Relaxed structures: Au

Films of Au with (001) faces were cut to different thicknesses. Each has the bulk's composition, and bare surfaces. The in-plane lattice was held at the bulk's, and all atoms relaxed.

The (001) surface of Au (Fm-3m), 4.1 Å film, relaxed in PBEsol (Quantum ESPRESSO):
2
Lattice="2.8835 0 0 0 2.8835 0 0 0 15.0405" pbc="T T F"
Au 1.442 1.442 6.53
Au 0 0 8.511
